Relaxed structures: InGa3N3As

In InGa3N3As, every Ga atom was replaced by B or Al. Each began in the structure of InGa3N3As, and the atoms and the lattice relaxed within its symmetry.

InAl3N3As (P3m1), relaxed in PBEsol (VASP):
{"group": "P3m1", "cell": {"a": 3.379, "c": 11.511}, "sites": [["Al", "1b", "1/3", "2/3", 0.4546], ["Al", "1c", "2/3", "1/3", 0.2512], ["Al", "1c", "2/3", "1/3", 0.7831], ["As", "1b", "1/3", "2/3", 0.6702], ["In", "1b", "1/3", "2/3", 0.0174], ["N", "1b", "1/3", "2/3", 0.2108], ["N", "1c", "2/3", "1/3", 0.4163], ["N", "1c", "2/3", "1/3", 0.9443]]}

InAl3N3As (P3m1), held on the lattice of InGa3N3As, relaxed in PBEsol (VASP):
{"group": "P3m1", "cell": {"a": 3.439, "c": 11.612}, "sites": [["Al", "1b", "1/3", "2/3", 0.4545], ["Al", "1c", "2/3", "1/3", 0.251], ["Al", "1c", "2/3", "1/3", 0.7833], ["As", "1b", "1/3", "2/3", 0.6725], ["In", "1b", "1/3", "2/3", 0.0161], ["N", "1b", "1/3", "2/3", 0.21], ["N", "1c", "2/3", "1/3", 0.4157], ["N", "1c", "2/3", "1/3", 0.9449]]}
